Trigonal Ru3Ni2Co2 from first principles

Ru3Ni2Co2 was modelled from Ru3Rh2Co2 (R-3m; itself made from Rh by substitution) by replacing Rh by Ni.

How was it computed?
The geometry is from PBEsol (our DFT code, 420 eV cutoff) under symmetry constraints. Single-point runs followed with r2SCAN (VASP). Values from the machine-learned potential MACE-MPA-0 follow a separate relaxation.

Computing times, on virtual CPUs of a shared AMD EPYC server
Method | k-points | One run
PBEsol (our DFT code) | 17×17×17 | 3.2 min on 2 CPUs
r2SCAN (VASP) | 17×17×17 | not given
MACE-MPA-0 | n/a | under 1 s on 1 CPU
PBEsol+DMFT (w2dynamics) | 14×14×14 | not given
One run is the wall time to compute the 7-atom cell from scratch, at fixed geometry with those k-points, plus any analysis of its bands, orbitals and charges, which differs between methods. DMFT's k-points and times are for primitive cells, which can have fewer atoms, and one run covers its bands and all the iterations of its loop.

The density of states is a broadened average over interpolated bands, and can be 20% or more from the value at the Fermi level itself. The spins were started parallel, and another order may lie lower.

Where are the atoms?
data_Ru3Ni2Co2
_symmetry_space_group_name_H-M 'R-3m'
_symmetry_Int_Tables_number 166
_cell_length_a 2.589
_cell_length_b 2.589
_cell_length_c 43.115
_cell_angle_alpha 90
_cell_angle_beta 90
_cell_angle_gamma 120
loop_
_atom_site_label
_atom_site_fract_x
_atom_site_fract_y
_atom_site_fract_z
Co1 0 0 0.0676
Ru1 0 0 0.2175
Ru2 0 0 0.5
Ni1 0 0 0.3561

What does the calculation predict?
Property | PBEsol | MACE-MPA-0 | r2SCAN
Formation energy (eV/atom) | 0.152 | 0.152 | n/a
Spin moment per atom (μB) | 0.62 | n/a | 0.74
Volume per atom (Å³) | 11.92 | 12.44 | n/a
Bulk modulus (GPa) | n/a | 233 | n/a
Density of states at E_F (states/eV per atom) | 1.28 | n/a | 1.10

It has no band gap in PBEsol, and the states at the Fermi level are mainly Ru d, Co d and Ni d. r2SCAN in our DFT code has no result, as its electronic state failed the program's own checks. Dynamical mean-field theory (PBEsol+DMFT in w2dynamics; U = 7.3 eV and J = 0.88 eV on Co d; U = 8.5 eV and J = 0.93 eV on Ni d; U = 4.7 eV and J = 0.62 eV on Ru d) describes the paramagnet at 600 K. Such results depend on U and J. The paramagnet is a Fermi liquid. It has a mass enhancement of 1.9 and unscreened d moments of up to 0.7 μB.

What is known of its stability?
At 0 K, MACE-MPA-0 finds no imaginary vibration at the zone centre. In PBEsol it is unstable against its elements.